RbLaZr2O6 (P4/mmm)

RbLaZr2O6 was modelled from RbLaTi2O6 (P4/mmm; itself made from SrTiO3 by substitution) by replacing Ti by Zr.

Method
We optimised the atoms and lattice with plane-wave PBE in VASP, keeping the symmetry. For comparison we relaxed it with the machine-learned potential SevenNet-l3i5.

Computing times, on virtual CPUs of a shared server
Method | k-points | One run
PBE (VASP) | 7×7×3 | 1.9 min on 1 CPU
SevenNet-l3i5 | n/a | under 1 s on 1 CPU
One run is the wall time to compute the 10-atom cell from scratch, at fixed geometry with those k-points, plus any analysis of its bands, orbitals and charges, which differs between methods.

A machine-learned potential finds that this structure, once disturbed, distorts and gains at least 23 meV per atom.

Structure
Tetragonal, P4/mmm (No. 123), with a = 4.161 Å, c = 8.383 Å
O 4i (0, 1/2, 0.214), 1c (1/2, 1/2, 0), 1d (1/2, 1/2, 1/2)
Zr 2h (1/2, 1/2, 0.250)
Rb 1b (0, 0, 1/2)
La 1a (0, 0, 0)

Stability
At 0 K, PBE finds it unstable, with imaginary vibration at the zone centre (down to 88i cm⁻¹).

Properties
Property | Method and value
Band gap (eV) | PBE gives 2.97
Formation energy (eV/atom) | PBE gives −3.194, SevenNet-l3i5 gives −3.113
Volume per atom (Å³) | PBE gives 14.52, SevenNet-l3i5 gives 14.74
Bulk modulus (GPa) | SevenNet-l3i5 gives 153
Harmonic-mean electron mass (m_e) | PBE gives 0.602
Highest TO phonon at Γ (cm⁻¹) | PBE gives 725, SevenNet-l3i5 gives 729

In PBE the gap is indirect; the valence edge is mainly O p; the conduction edge is mainly Zr d.